YAlB2N4 (Pm)

This crystal was modelled from GaAlB2N4 (Pm; itself made from AlN by substitution) by replacing Ga by Y.

VASP relaxed the cell in PBE, with PBE PAW potentials (B, N, Al, Y_sv), a 520 eV cutoff, Gaussian smearing of 0.02 eV. That geometry also served for the hybrid PBE0 (VASP). A copy was also relaxed with the machine-learned potential PET-OMat-S.

Computing times, on virtual CPUs of a shared server
Method | k-points | One run
PBE (VASP) | 6×10×6 | 88 s on 1 CPU
PBE0 (VASP) | 3×5×3 | 4.2 min on 2 CPUs
PET-OMat-S | n/a | under 1 s on 1 CPU
One run is the wall time to compute the 8-atom cell from scratch, at fixed geometry with those k-points, plus any analysis of its bands, orbitals and charges, which differs between methods.

An atom moved by 0.8 Å as the cell relaxed, so its bonds may not be those that it was built with. The cell's proportions changed by 28% as it relaxed.

{"space_group": "Pm (No. 6)", "abc_angstrom": [4.828, 2.821, 6.226], "angles": [90, 92.1, 90], "sites": [["B", "1b", 0.397, 0.5, 0.2093], ["B", "1a", 0.5301, 0, 0.7188], ["N", "1b", 0.0985, 0.5, 0.1451], ["N", "1b", 0.6878, 0.5, 0.7171], ["N", "1a", 0.232, 0, 0.7211], ["N", "1a", 0.5187, 0, 0.2548], ["Al", "1b", 0.0534, 0.5, 0.8497], ["Y", "1a", 0.9625, 0, 0.3841]]}

Property | PBE | PBE0 | PET-OMat-S
Band gap (eV) | 1.08 | 3.06 | n/a
Formation energy (eV/atom) | −0.904 | n/a | −0.959
Volume per atom (Å³) | 10.59 | n/a | 10.60
Highest TO phonon at Γ (cm⁻¹) | 1188 | n/a | 1191

In PBE the gap is indirect; the valence edge is mainly N p; the conduction edge is mainly Y d.

At 0 K, PBE finds it unstable against strain.